Relaxed structures from a DFT study of B on O's site in ZrO2 (Pca21)

They can include metastable forms and reference structures, such as a clean host or a free molecule. Learned potentials proposed many of the starting structures, and made any amorphous part.

A periodic cell (BO63Zr32, charge -1), relaxed in r2SCAN:
96
Lattice="10.5722 0 0 5.2861 -10.1442 0 5.2861 0 -10.1948" pbc="T T T"
Zr 13.366 -1.18 -10.176
Zr 10.764 -8.897 -10.132
Zr 18.715 -6.27 -10.134
O 12.04 -5.253 -8.999
O 14.703 -4.915 -8.972
O 14.661 -9.942 -8.943
O 19.967 -9.914 -8.911
O 17.323 -5.239 -8.9
O 9.407 -4.809 -8.854
O 6.739 -0.159 -8.896
O 12.034 -0.114 -8.927
O 11.378 -2.753 -8.532
O 11.331 -7.877 -8.351
O 16.599 -7.949 -8.367
O 13.961 -7.244 -8.387
O 5.997 -2.872 -8.368
O 8.648 -2.17 -8.384
O 8.673 -7.235 -8.347
O 13.945 -2.074 -8.349
Zr 13.159 -3.921 -7.829
Zr 18.4 -8.926 -7.658
Zr 15.738 -6.255 -7.656
Zr 7.789 -3.879 -7.651
Zr 5.141 -1.16 -7.654
Zr 10.432 -1.175 -7.71
Zr 13.042 -8.891 -7.643
Zr 10.583 -6.016 -7.421
O 9.152 -9.972 -6.358
O 14.444 -9.913 -6.381
O 6.533 -5.291 -6.363
O 14.559 -4.865 -6.421
O 11.821 -0.294 -6.368
O 6.504 -0.162 -6.354
O 9.045 -4.888 -6.287
B 11.912 -4.653 -6.227
O 9.839 -2.133 -5.903
O 7.221 -8.019 -5.816
O 12.487 -7.915 -5.807
O 15.167 -7.28 -5.834
O 9.872 -7.246 -5.757
O 7.194 -2.856 -5.837
O 4.532 -2.216 -5.835
O 12.46 -3.307 -5.735
Zr 10.716 -8.957 -5.085
Zr 16.021 -9.004 -5.129
Zr 8.06 -6.316 -5.083
Zr 13.414 -6.212 -5.123
Zr 5.464 -3.918 -5.128
Zr 13.38 -1.28 -5.112
Zr 8.082 -1.142 -5.137
Zr 10.443 -3.772 -4.901
O 9.311 -10.031 -3.863
O 14.617 -9.966 -3.823
O 6.671 -5.285 -3.831
O 14.633 -4.888 -3.824
O 6.708 -0.211 -3.815
O 11.969 -0.243 -3.825
O 11.955 -5.305 -3.721
O 9.253 -4.983 -3.741
O 8.704 -2.287 -3.399
O 5.977 -7.981 -3.296
O 8.632 -7.331 -3.259
O 5.993 -2.89 -3.282
O 3.334 -2.227 -3.295
O 11.243 -8.025 -3.225
O 13.902 -7.26 -3.227
O 11.273 -2.872 -3.138
Zr 7.745 -9.004 -2.572
Zr 5.105 -6.279 -2.561
Zr 7.735 -3.913 -2.553
Zr 5.112 -1.201 -2.561
Zr 13.049 -8.959 -2.54
Zr 10.431 -6.287 -2.531
Zr 13.034 -3.94 -2.545
Zr 10.392 -1.153 -2.509
O 9.141 -9.962 -1.298
O 14.41 -9.965 -1.263
O 6.5 -5.265 -1.303
O 9.152 -4.882 -1.27
O 6.489 -0.194 -1.27
O 11.793 -5.273 -1.224
O 3.864 -4.894 -1.25
O 1.203 -0.178 -1.246
O 7.246 -2.873 -0.77
O 4.573 -2.19 -0.754
O 7.243 -7.961 -0.748
O 12.533 -7.946 -0.706
O 4.601 -7.261 -0.729
O 9.891 -7.265 -0.712
O 1.96 -2.883 -0.697
O 9.856 -2.182 -0.71
Zr 10.757 -8.955 -0.006
Zr 8.109 -6.273 -0.038
Zr 5.453 -3.886 -0.019
Zr 10.771 -3.876 -0.022
Zr 2.81 -1.174 -0.003

A periodic cell (BO63Zr32, charge +1), relaxed in r2SCAN:
96
Lattice="10.5722 0 0 5.2861 -10.1442 0 5.2861 0 -10.1948" pbc="T T T"
Zr 10.751 -8.94 -10.165
Zr 13.367 -6.232 -10.155
Zr 10.725 -3.841 -10.181
O 17.273 -5.25 -8.977
O 19.92 -9.952 -8.923
O 14.628 -9.927 -8.948
O 14.646 -4.858 -8.935
O 9.335 -4.832 -8.932
O 6.709 -0.163 -8.919
O 11.99 -0.168 -8.935
O 11.997 -5.229 -8.788
O 16.596 -7.939 -8.392
O 5.976 -2.863 -8.432
O 11.287 -2.851 -8.384
O 8.625 -2.166 -8.399
O 13.898 -2.169 -8.355
O 11.283 -7.936 -8.297
O 8.669 -7.225 -8.309
O 13.922 -7.247 -8.345
Zr 18.36 -8.944 -7.671
Zr 10.418 -6.161 -7.673
Zr 15.705 -6.239 -7.702
Zr 7.73 -3.855 -7.679
Zr 5.131 -1.173 -7.679
Zr 10.4 -1.143 -7.704
Zr 13.066 -8.953 -7.635
Zr 13.062 -3.823 -7.581
O 9.214 -9.89 -6.365
O 14.492 -9.945 -6.408
O 6.449 -5.244 -6.382
O 9.014 -4.877 -6.381
O 14.405 -4.924 -6.368
O 6.512 -0.251 -6.383
O 11.85 -0.211 -6.384
O 15.282 -7.332 -5.892
O 4.514 -2.215 -5.875
O 9.81 -2.121 -5.925
O 7.357 -7.968 -5.808
O 12.438 -2.964 -5.772
O 7.181 -2.871 -5.83
O 12.659 -8.21 -5.656
O 10.299 -6.94 -5.585
B 11.402 -5.88 -5.549
Zr 10.798 -9.008 -5.065
Zr 16.069 -9.016 -5.108
Zr 13.585 -6.425 -5.096
Zr 8.026 -6.204 -5.086
Zr 5.42 -3.876 -5.105
Zr 13.389 -1.188 -5.125
Zr 8.086 -1.148 -5.149
Zr 10.52 -3.752 -5.027
O 11.811 -5.434 -4.181
O 9.34 -9.99 -3.836
O 14.637 -9.964 -3.837
O 6.675 -5.268 -3.809
O 9.263 -4.898 -3.784
O 14.615 -4.893 -3.806
O 6.684 -0.223 -3.824
O 11.992 -0.23 -3.817
O 8.684 -2.242 -3.37
O 5.986 -7.963 -3.283
O 8.62 -7.299 -3.307
O 5.981 -2.889 -3.275
O 3.347 -2.21 -3.294
O 11.252 -8.027 -3.182
O 13.927 -7.253 -3.152
O 11.27 -2.94 -3.191
Zr 10.332 -6.317 -2.558
Zr 13.058 -3.899 -2.595
Zr 7.751 -8.977 -2.549
Zr 13.048 -8.978 -2.543
Zr 5.134 -6.259 -2.501
Zr 7.744 -3.869 -2.541
Zr 5.109 -1.187 -2.547
Zr 10.402 -1.18 -2.538
O 11.801 -5.284 -1.417
O 9.137 -9.958 -1.288
O 14.438 -9.96 -1.276
O 3.854 -4.869 -1.275
O 9.13 -4.894 -1.269
O 1.204 -0.179 -1.265
O 6.507 -0.192 -1.277
O 6.499 -5.247 -1.214
O 1.953 -2.901 -0.755
O 12.533 -7.969 -0.691
O 7.22 -7.936 -0.72
O 4.605 -7.228 -0.655
O 9.844 -7.244 -0.708
O 7.215 -2.858 -0.743
O 4.574 -2.17 -0.723
O 9.844 -2.194 -0.735
Zr 10.732 -3.901 -0.072
Zr 10.742 -8.95 -0.017
Zr 13.385 -6.252 -0.017
Zr 2.784 -1.183 -0.016
Zr 8.079 -1.171 -0.004

A periodic cell (BO63Zr32, charge +3), relaxed in r2SCAN:
96
Lattice="10.5722 0 0 5.2861 -10.1442 0 5.2861 0 -10.1948" pbc="T T T"
Zr 13.372 -6.255 -10.167
Zr 10.75 -3.848 -10.192
Zr 8.092 -1.092 -10.167
O 17.252 -5.251 -8.985
O 9.296 -4.803 -8.958
O 14.616 -9.899 -8.931
O 19.93 -9.941 -8.919
O 14.631 -4.852 -8.927
O 11.983 -0.161 -8.935
O 6.712 -0.147 -8.905
O 11.979 -5.216 -8.824
O 11.288 -7.92 -8.379
O 16.572 -7.938 -8.379
O 5.969 -2.867 -8.38
O 11.295 -2.818 -8.409
O 8.655 -2.141 -8.387
O 13.927 -2.142 -8.371
O 8.611 -7.226 -8.349
O 13.926 -7.214 -8.332
Zr 10.353 -6.193 -7.803
Zr 13.047 -8.908 -7.676
Zr 18.337 -8.948 -7.663
Zr 15.725 -6.223 -7.693
Zr 7.742 -3.849 -7.696
Zr 13.095 -3.812 -7.678
Zr 5.15 -1.154 -7.658
Zr 10.404 -1.131 -7.679
O 9.163 -9.914 -6.357
O 14.424 -9.872 -6.37
O 6.502 -5.226 -6.382
O 9.145 -4.851 -6.383
O 14.448 -4.861 -6.369
O 11.816 -0.202 -6.38
O 6.529 -0.08 -6.36
O 7.211 -2.827 -5.866
O 4.561 -2.165 -5.859
O 9.88 -2.115 -5.854
O 7.288 -7.944 -5.811
O 12.332 -7.657 -5.752
O 15.209 -7.297 -5.84
O 12.468 -3.032 -5.828
O 10.04 -7.126 -5.709
B 11.352 -6.485 -5.601
Zr 13.362 -1.218 -5.153
Zr 16.073 -9.007 -5.082
Zr 8.047 -6.193 -5.093
Zr 5.48 -3.822 -5.105
Zr 10.63 -3.805 -5.073
Zr 8.118 -1.148 -5.131
Zr 10.692 -9.069 -5.019
Zr 13.732 -6.235 -4.981
O 11.672 -5.736 -4.37
O 9.322 -9.999 -3.826
O 14.652 -9.967 -3.824
O 6.717 -5.248 -3.802
O 9.315 -4.881 -3.799
O 14.681 -4.86 -3.757
O 6.713 -0.2 -3.843
O 12.001 -0.229 -3.828
O 3.391 -2.175 -3.381
O 8.717 -2.234 -3.358
O 6.01 -7.971 -3.266
O 8.639 -7.289 -3.305
O 6.039 -2.854 -3.301
O 11.235 -8.07 -3.166
O 13.984 -7.264 -3.212
O 11.372 -3.004 -3.242
Zr 7.763 -8.973 -2.553
Zr 10.363 -6.304 -2.553
Zr 5.142 -1.176 -2.563
Zr 10.425 -1.223 -2.564
Zr 13.057 -8.981 -2.539
Zr 5.202 -6.271 -2.464
Zr 7.788 -3.87 -2.545
Zr 13.235 -3.655 -2.283
O 11.847 -5.215 -1.453
O 9.186 -9.958 -1.274
O 14.461 -9.969 -1.287
O 9.144 -4.903 -1.267
O 1.239 -0.207 -1.269
O 6.521 -0.207 -1.276
O 6.532 -5.24 -1.212
O 3.91 -4.935 -1.242
O 4.411 -2.322 -0.911
O 9.833 -2.216 -0.769
O 7.233 -7.953 -0.734
O 12.526 -7.967 -0.726
O 4.601 -7.247 -0.657
O 9.866 -7.226 -0.686
O 7.186 -2.839 -0.743
O 1.894 -2.835 -0.611
Zr 10.699 -3.913 -0.054
Zr 5.453 -8.967 -0.008
Zr 10.754 -8.94 -0.021
Zr 13.354 -6.261 -0.033
Zr 8.096 -1.153 -0.014

A periodic cell (BO63Zr32, charge -2, atomic moments summing to 0.7 μB), relaxed in r2SCAN:
96
Lattice="10.5722 0 0 5.2861 -10.1442 0 5.2861 0 -10.1948" pbc="T T T"
Zr 10.74 -8.964 -10.18
Zr 16.01 -8.952 -10.188
Zr 16.001 -3.886 -10.182
Zr 8.09 -1.181 -10.187
Zr 13.369 -1.212 -10.157
O 11.957 -5.261 -8.99
O 9.312 -4.818 -8.957
O 14.651 -9.97 -8.914
O 19.932 -9.945 -8.91
O 17.272 -5.26 -8.92
O 14.633 -4.919 -8.934
O 6.717 -0.193 -8.914
O 12.012 -0.158 -8.915
O 11.3 -2.817 -8.486
O 11.282 -7.991 -8.36
O 16.548 -7.953 -8.374
O 8.56 -7.254 -8.381
O 13.93 -7.288 -8.405
O 5.988 -2.894 -8.361
O 8.628 -2.176 -8.367
O 13.936 -2.179 -8.371
Zr 10.395 -6.233 -7.736
Zr 15.704 -6.239 -7.666
Zr 7.776 -3.894 -7.658
Zr 10.426 -1.196 -7.651
Zr 13.045 -8.944 -7.621
Zr 18.335 -8.949 -7.644
Zr 5.101 -1.2 -7.647
Zr 12.984 -3.957 -7.549
O 9.143 -9.955 -6.373
O 14.441 -9.954 -6.372
O 6.529 -5.282 -6.38
O 9.09 -4.892 -6.379
O 14.564 -4.828 -6.373
O 6.502 -0.221 -6.372
O 11.772 -0.149 -6.374
B 11.828 -5.371 -6.33
O 15.168 -7.273 -5.86
O 12.451 -2.729 -5.879
O 9.832 -2.18 -5.869
O 7.211 -7.962 -5.808
O 9.832 -7.308 -5.828
O 7.218 -2.884 -5.819
O 4.585 -2.169 -5.797
O 12.578 -8.086 -5.706
Zr 16.014 -8.964 -5.108
Zr 10.759 -8.944 -5.107
Zr 8.107 -6.262 -5.123
Zr 13.453 -6.243 -5.096
Zr 5.472 -3.891 -5.119
Zr 10.742 -3.878 -5.116
Zr 8.091 -1.175 -5.12
Zr 13.386 -1.154 -5.102
O 14.636 -9.958 -3.819
O 9.359 -9.938 -3.804
O 6.706 -5.268 -3.838
O 9.342 -4.9 -3.825
O 14.652 -4.878 -3.814
O 6.707 -0.222 -3.803
O 11.994 -0.178 -3.818
O 11.995 -5.271 -3.746
O 5.988 -7.954 -3.271
O 8.633 -7.259 -3.262
O 5.995 -2.887 -3.267
O 3.353 -2.187 -3.281
O 8.656 -2.2 -3.299
O 11.267 -7.97 -3.247
O 13.932 -7.27 -3.171
O 11.306 -2.857 -3.239
Zr 7.769 -8.951 -2.551
Zr 10.419 -6.245 -2.564
Zr 7.771 -3.895 -2.587
Zr 5.123 -1.181 -2.558
Zr 13.037 -8.972 -2.544
Zr 5.12 -6.259 -2.541
Zr 13.047 -3.883 -2.543
Zr 10.402 -1.181 -2.545
O 9.131 -9.951 -1.264
O 14.416 -9.962 -1.257
O 6.514 -5.253 -1.304
O 3.859 -4.89 -1.283
O 9.146 -4.873 -1.28
O 1.211 -0.189 -1.267
O 6.479 -0.181 -1.258
O 11.775 -5.252 -1.242
O 7.227 -2.868 -0.779
O 7.218 -7.95 -0.731
O 12.502 -7.953 -0.718
O 9.866 -7.258 -0.734
O 4.602 -7.238 -0.665
O 1.935 -2.886 -0.7
O 4.561 -2.188 -0.749
O 9.868 -2.186 -0.723
Zr 13.364 -6.25 -0.016
Zr 8.095 -6.248 -0.011
Zr 5.46 -3.874 -0.032

A periodic cell (BO63Zr32, atomic moments summing to 0.7 μB), relaxed in r2SCAN:
96
Lattice="10.5722 0 0 5.2861 -10.1442 0 5.2861 0 -10.1948" pbc="T T T"
Zr 13.367 -6.226 -10.165
Zr 13.355 -1.185 -10.177
Zr 10.752 -8.928 -10.148
O 14.626 -9.918 -8.954
O 17.28 -5.243 -8.974
O 19.924 -9.943 -8.919
O 14.649 -4.867 -8.945
O 9.338 -4.793 -8.937
O 6.705 -0.167 -8.919
O 11.999 -0.126 -8.934
O 12.008 -5.234 -8.842
O 11.304 -2.772 -8.488
O 16.6 -7.922 -8.388
O 5.97 -2.869 -8.42
O 8.613 -2.151 -8.408
O 11.297 -7.926 -8.293
O 8.685 -7.204 -8.31
O 13.925 -7.246 -8.342
O 13.879 -2.154 -8.342
Zr 18.377 -8.917 -7.675
Zr 15.701 -6.229 -7.704
Zr 7.74 -3.847 -7.681
Zr 5.119 -1.179 -7.681
Zr 10.4 -1.132 -7.711
Zr 13.051 -8.944 -7.635
Zr 10.46 -6.078 -7.615
Zr 12.999 -3.838 -7.551
O 9.217 -9.889 -6.367
O 14.498 -9.938 -6.408
O 6.442 -5.245 -6.383
O 8.996 -4.908 -6.385
O 14.392 -4.93 -6.367
O 6.518 -0.268 -6.386
O 11.852 -0.212 -6.385
O 9.789 -2.142 -5.964
O 15.282 -7.332 -5.888
O 4.524 -2.205 -5.865
O 7.353 -7.977 -5.803
O 7.18 -2.882 -5.823
O 12.473 -2.94 -5.727
O 12.665 -8.232 -5.643
O 10.265 -7.014 -5.542
B 11.368 -5.956 -5.501
Zr 8.101 -1.157 -5.156
Zr 10.8 -9.036 -5.06
Zr 16.065 -9.02 -5.11
Zr 13.575 -6.43 -5.093
Zr 8.023 -6.215 -5.078
Zr 5.41 -3.879 -5.115
Zr 10.578 -3.802 -5.114
Zr 13.389 -1.174 -5.122
O 11.802 -5.479 -4.152
O 9.339 -9.987 -3.83
O 14.643 -9.972 -3.835
O 6.662 -5.272 -3.82
O 9.26 -4.898 -3.805
O 14.6 -4.889 -3.809
O 6.692 -0.238 -3.817
O 11.989 -0.229 -3.814
O 8.679 -2.231 -3.361
O 5.984 -7.961 -3.284
O 8.606 -7.289 -3.276
O 5.973 -2.897 -3.283
O 3.344 -2.195 -3.277
O 11.245 -8.047 -3.156
O 13.929 -7.267 -3.159
O 11.271 -2.947 -3.198
Zr 10.336 -6.31 -2.564
Zr 7.751 -3.875 -2.567
Zr 13.049 -3.885 -2.591
Zr 7.744 -8.977 -2.544
Zr 13.051 -8.988 -2.533
Zr 5.124 -6.255 -2.509
Zr 5.112 -1.191 -2.548
Zr 10.401 -1.201 -2.534
O 11.802 -5.28 -1.408
O 9.141 -9.95 -1.287
O 14.431 -9.967 -1.266
O 3.856 -4.873 -1.281
O 9.134 -4.887 -1.282
O 1.203 -0.176 -1.262
O 6.502 -0.192 -1.269
O 6.508 -5.253 -1.239
O 1.95 -2.897 -0.752
O 7.223 -2.854 -0.782
O 12.543 -7.961 -0.685
O 7.227 -7.943 -0.714
O 4.61 -7.229 -0.67
O 9.856 -7.233 -0.7
O 4.563 -2.173 -0.743
O 9.849 -2.194 -0.722
Zr 10.729 -3.909 -0.065
Zr 10.749 -8.937 -0.018
Zr 13.404 -6.245 0
Zr 5.449 -3.839 -0.006
Zr 2.784 -1.175 -0.021

A periodic cell (BO63Zr32, charge +2, atomic moments summing to 0.7 μB), relaxed in r2SCAN:
96
Lattice="10.5722 0 0 5.2861 -10.1442 0 5.2861 0 -10.1948" pbc="T T T"
Zr 10.751 -8.948 -10.182
Zr 10.737 -3.841 -10.18
Zr 13.363 -6.241 -10.149
O 17.267 -5.255 -8.976
O 14.623 -9.923 -8.946
O 19.921 -9.943 -8.926
O 9.327 -4.832 -8.941
O 14.643 -4.85 -8.93
O 6.707 -0.16 -8.916
O 11.987 -0.173 -8.935
O 11.996 -5.231 -8.776
O 16.588 -7.948 -8.376
O 5.977 -2.864 -8.423
O 11.29 -2.854 -8.371
O 8.633 -2.16 -8.386
O 13.908 -2.152 -8.363
O 11.279 -7.93 -8.313
O 8.65 -7.225 -8.317
O 13.92 -7.235 -8.32
Zr 18.354 -8.951 -7.666
Zr 10.382 -6.183 -7.731
Zr 15.713 -6.237 -7.701
Zr 7.731 -3.854 -7.681
Zr 5.14 -1.166 -7.682
Zr 10.403 -1.136 -7.704
Zr 13.061 -8.947 -7.64
Zr 13.087 -3.801 -7.618
O 9.211 -9.901 -6.365
O 14.482 -9.927 -6.398
O 6.453 -5.238 -6.376
O 9.05 -4.874 -6.385
O 14.386 -4.93 -6.372
O 6.52 -0.231 -6.376
O 11.85 -0.218 -6.382
O 15.282 -7.31 -5.85
O 4.513 -2.221 -5.881
O 9.828 -2.112 -5.907
O 7.349 -7.972 -5.8
O 12.433 -3.001 -5.777
O 7.187 -2.871 -5.831
O 12.612 -8.121 -5.683
O 10.22 -6.99 -5.601
B 11.273 -5.989 -5.499
Zr 10.781 -9.038 -5.055
Zr 16.074 -9.022 -5.096
Zr 13.609 -6.41 -5.088
Zr 8.018 -6.205 -5.08
Zr 5.424 -3.869 -5.096
Zr 8.09 -1.154 -5.148
Zr 13.389 -1.197 -5.13
Zr 10.536 -3.724 -5.008
O 11.737 -5.569 -4.2
O 9.335 -9.996 -3.839
O 14.635 -9.971 -3.835
O 6.672 -5.27 -3.802
O 9.266 -4.901 -3.788
O 14.604 -4.901 -3.804
O 6.693 -0.224 -3.829
O 11.988 -0.243 -3.82
O 8.709 -2.261 -3.382
O 5.986 -7.977 -3.265
O 8.612 -7.292 -3.289
O 5.988 -2.888 -3.273
O 3.357 -2.197 -3.302
O 11.236 -8.056 -3.169
O 13.94 -7.258 -3.186
O 11.291 -2.973 -3.196
Zr 7.753 -8.982 -2.549
Zr 13.049 -8.975 -2.543
Zr 5.146 -6.265 -2.491
Zr 10.328 -6.325 -2.538
Zr 7.752 -3.878 -2.536
Zr 13.107 -3.844 -2.515
Zr 5.121 -1.182 -2.543
Zr 10.406 -1.185 -2.537
O 11.814 -5.274 -1.421
O 9.156 -9.952 -1.285
O 14.452 -9.962 -1.285
O 3.876 -4.878 -1.264
O 9.134 -4.9 -1.264
O 1.22 -0.192 -1.266
O 6.523 -0.199 -1.279
O 6.507 -5.252 -1.206
O 12.532 -7.969 -0.699
O 7.228 -7.948 -0.711
O 4.601 -7.233 -0.656
O 9.851 -7.237 -0.675
O 1.964 -2.896 -0.727
O 7.222 -2.86 -0.733
O 4.567 -2.183 -0.738
O 9.849 -2.198 -0.743
Zr 10.728 -3.905 -0.066
Zr 10.749 -8.954 -0.017
Zr 13.376 -6.252 -0.025
Zr 2.795 -1.16 -0.004
Zr 8.088 -1.161 -0.013

A periodic cell (BO63Zr32, charge +2, atomic moments summing to 0.7 μB), relaxed in r2SCAN:
96
Lattice="10.5722 0 0 5.2861 -10.1442 0 5.2861 0 -10.1948" pbc="T T T"
O 14.621 -9.953 -8.954
O 9.272 -4.801 -9.013
O 6.705 -0.195 -8.951
O 11.98 -0.205 -8.955
O 19.921 -9.956 -8.936
O 17.258 -5.27 -8.928
O 11.985 -5.246 -8.879
O 14.637 -4.887 -8.935
O 11.297 -7.978 -8.444
O 16.552 -7.979 -8.387
O 8.574 -7.272 -8.415
O 13.937 -7.279 -8.424
O 5.99 -2.877 -8.391
O 11.288 -2.885 -8.384
O 8.63 -2.169 -8.38
O 13.941 -2.18 -8.42
Zr 10.304 -6.268 -7.942
Zr 13.067 -8.977 -7.727
Zr 18.322 -8.992 -7.687
Zr 15.695 -6.274 -7.662
Zr 7.757 -3.88 -7.685
Zr 13.117 -3.84 -7.733
Zr 5.143 -1.169 -7.681
Zr 10.394 -1.189 -7.682
O 9.148 -9.962 -6.372
O 14.426 -9.934 -6.395
O 6.507 -5.255 -6.377
O 9.216 -4.912 -6.439
O 14.395 -4.909 -6.386
O 11.807 -0.224 -6.393
O 6.52 -0.146 -6.39
B 11.444 -6.656 -5.964
O 7.302 -7.952 -5.853
O 12.393 -7.772 -5.917
O 12.497 -3.055 -5.872
O 4.564 -2.201 -5.872
O 15.168 -7.295 -5.842
O 10.105 -7.197 -5.83
O 7.232 -2.876 -5.849
O 9.888 -2.192 -5.833
Zr 10.699 -9.116 -5.058
Zr 16.054 -8.972 -5.125
Zr 8.093 -6.226 -5.118
Zr 5.477 -3.869 -5.117
Zr 10.726 -3.898 -5.084
Zr 13.355 -1.256 -5.137
Zr 8.13 -1.192 -5.136
Zr 13.539 -6.21 -4.961
O 14.65 -9.944 -3.851
O 6.704 -0.202 -3.858
O 12.02 -0.19 -3.855
O 9.347 -10.031 -3.838
O 6.779 -5.259 -3.826
O 12.065 -5.181 -3.784
O 9.39 -4.912 -3.837
O 14.741 -4.885 -3.801
O 8.704 -7.315 -3.375
O 11.322 -7.956 -3.347
O 6.024 -7.948 -3.313
O 6.018 -2.886 -3.297
O 11.281 -2.846 -3.326
O 3.363 -2.219 -3.337
O 8.649 -2.179 -3.309
O 13.979 -7.265 -3.212
Zr 7.776 -8.959 -2.582
Zr 13.053 -8.974 -2.567
Zr 10.435 -6.276 -2.567
Zr 7.799 -3.869 -2.555
Zr 5.131 -1.223 -2.552
Zr 10.421 -1.169 -2.578
Zr 5.191 -6.267 -2.504
Zr 13.073 -3.857 -2.527
O 9.155 -9.958 -1.298
O 14.444 -9.929 -1.293
O 11.774 -5.252 -1.277
O 6.522 -5.23 -1.256
O 3.863 -4.894 -1.308
O 9.15 -4.895 -1.289
O 1.232 -0.188 -1.301
O 6.513 -0.188 -1.31
O 7.206 -7.926 -0.798
O 12.483 -7.949 -0.778
O 9.846 -7.272 -0.775
O 4.555 -2.197 -0.763
O 9.852 -2.187 -0.769
O 1.918 -2.876 -0.737
O 7.214 -2.858 -0.747
O 4.6 -7.209 -0.646
Zr 13.317 -6.234 -0.074
Zr 8.098 -1.159 -0.052
Zr 5.451 -8.967 -0.043
Zr 10.729 -8.964 -0.032
Zr 8.097 -6.262 -0.018
Zr 5.451 -3.853 -0.031
Zr 10.72 -3.878 -0.022
Zr 2.795 -1.177 -0.033

A periodic cell (BO63Zr32, charge -1), relaxed in r2SCAN:
96
Lattice="10.5722 0 0 5.2861 -10.1442 0 5.2861 0 -10.1948" pbc="T T T"
Zr 10.751 -8.953 -10.158
Zr 13.378 -6.226 -10.164
Zr 10.747 -3.868 -10.162
Zr 13.374 -1.215 -10.139
O 17.288 -5.258 -9.015
O 14.667 -4.901 -8.974
O 19.934 -9.951 -8.916
O 14.636 -9.933 -8.944
O 9.34 -4.831 -8.922
O 6.714 -0.196 -8.926
O 12.002 -0.157 -8.927
O 11.991 -5.254 -8.817
O 16.588 -7.949 -8.405
O 13.935 -7.251 -8.352
O 5.992 -2.901 -8.413
O 11.293 -2.835 -8.398
O 8.632 -2.164 -8.39
O 11.286 -7.972 -8.314
O 8.624 -7.23 -8.342
O 13.908 -2.164 -8.302
Zr 13.046 -8.954 -7.653
Zr 18.364 -8.937 -7.657
Zr 15.742 -6.224 -7.732
Zr 7.772 -3.885 -7.704
Zr 5.105 -1.221 -7.663
Zr 10.416 -1.141 -7.7
Zr 10.446 -6.204 -7.545
Zr 12.979 -3.939 -7.439
O 9.176 -9.943 -6.38
O 14.459 -9.913 -6.395
O 6.548 -5.285 -6.415
O 9.063 -4.855 -6.368
O 14.601 -4.866 -6.41
O 6.51 -0.235 -6.385
O 11.806 -0.176 -6.389
O 15.279 -7.312 -5.916
B 11.796 -5.361 -5.889
O 9.8 -2.072 -5.912
O 7.247 -8.001 -5.795
O 7.217 -2.876 -5.838
O 4.571 -2.187 -5.797
O 12.597 -8.122 -5.705
O 9.828 -7.294 -5.735
O 12.432 -2.756 -5.745
Zr 13.61 -6.367 -5.162
Zr 10.76 -8.965 -5.104
Zr 16.044 -9.008 -5.111
Zr 8.072 -6.269 -5.124
Zr 5.488 -3.885 -5.135
Zr 10.535 -3.717 -5.066
Zr 8.059 -1.126 -5.145
Zr 13.401 -1.137 -5.112
O 11.856 -5.344 -4.318
O 14.616 -9.962 -3.824
O 9.347 -9.937 -3.806
O 6.672 -5.277 -3.825
O 9.275 -4.9 -3.818
O 14.622 -4.881 -3.841
O 6.694 -0.227 -3.799
O 11.973 -0.22 -3.81
O 8.678 -2.242 -3.356
O 5.968 -7.971 -3.26
O 5.987 -2.892 -3.267
O 11.263 -7.99 -3.222
O 8.582 -7.263 -3.239
O 13.919 -7.238 -3.185
O 11.252 -2.943 -3.176
O 3.341 -2.173 -3.242
Zr 10.35 -6.29 -2.611
Zr 7.742 -3.889 -2.562
Zr 13.066 -3.889 -2.63
Zr 7.748 -8.97 -2.536
Zr 13.044 -8.967 -2.541
Zr 5.131 -6.25 -2.526
Zr 5.124 -1.177 -2.547
Zr 10.385 -1.179 -2.526
O 11.811 -5.282 -1.464
O 9.133 -9.965 -1.276
O 14.421 -9.979 -1.264
O 3.871 -4.869 -1.292
O 9.147 -4.881 -1.295
O 1.203 -0.189 -1.264
O 6.494 -0.179 -1.264
O 6.514 -5.264 -1.229
O 1.964 -2.916 -0.75
O 7.233 -2.87 -0.75
O 7.237 -7.96 -0.689
O 12.532 -7.957 -0.705
O 4.612 -7.25 -0.692
O 9.86 -7.241 -0.735
O 4.598 -2.178 -0.707
O 9.867 -2.192 -0.707
Zr 10.74 -3.92 -0.081
Zr 10.742 -8.939 -0.018
Zr 13.426 -6.26 -0.018
Zr 2.798 -1.2 -0.016
